Co4AsP3Te4 (Cm)

This crystal was built from CoPS (Pmn21) by replacing 25% of the P by As in an ordered pattern, then replacing S by Te.

The geometry is from r2SCAN (VASP, 520 eV cutoff) under symmetry constraints. Single-point runs followed with the hybrid HSE06 (VASP). Values from PBEsol (VASP) and the machine-learned potential PET-MAD-S 1.6 follow a separate relaxation.

Computing times, on virtual CPUs of a shared Intel Xeon server
Method | k-points | One run
r2SCAN (VASP) | 7×7×7 | not given
r2SCAN (GPAW) | 7×7×7 | 12 min on 8 CPUs
PBEsol (VASP) | 7×7×7 | not given
TASK (VASP) | 7×7×7 | not given
HSE06 (VASP) | 6×6×6 | not given
PET-MAD-S 1.6 | n/a | under 1 s on 1 CPU
One run is the wall time to compute the 12-atom cell from scratch, at fixed geometry with those k-points, plus any analysis of its bands, orbitals and charges, which differs between methods. HSE06 (VASP) takes its exact exchange from every second k-point along each axis.

The properties listed below are for a state with no moment on Co. The formation energy's elemental references include orthorhombic P. HSE06 tends to make a metal's bands too wide and its moments too large, so a GGA is often nearer to measurement. The density of states is a broadened average over interpolated bands, and can be 20% or more from the value at the Fermi level itself.

The crystal is monoclinic (Cm). Its primitive cell in POSCAR format:
Co4AsP3Te4
1.0
-3.6657 4.8382 -0.0157
-3.6657 -4.8382 0.0157
3.6657 -0.0193 5.8716
As P Te Co
1 3 4 4
Direct
0.1968 0.166 0.3629
0.6973 0.669 0.3663
0.668 0.6984 0.8648
0.1664 0.1968 0.8648
0.5484 0.086 0.6344
0.0396 0.5833 0.623
0.0863 0.5419 0.1255
0.5836 0.0393 0.1255
0.1086 0.8868 0.9954
0.6114 0.3963 0.0077
0.3982 0.6196 0.5085
0.8889 0.1102 0.5085

Formation energy (eV/atom): r2SCAN gives −0.247, PBEsol gives −0.347
Volume per atom (Å³): r2SCAN gives 17.36, PBEsol gives 16.88, PET-MAD-S 1.6 gives 17.42
Bulk modulus (GPa): PET-MAD-S 1.6 gives 119
Density of states within 0.4 eV of E_F (states/eV per atom): r2SCAN gives 0.23, HSE06 gives 0.11, PBEsol gives 0.32

It has no band gap in r2SCAN, and the states at the Fermi level are mainly Co d. It has none in HSE06 either.

At 0 K, PET-MAD-S 1.6 finds no imaginary vibration at the zone centre.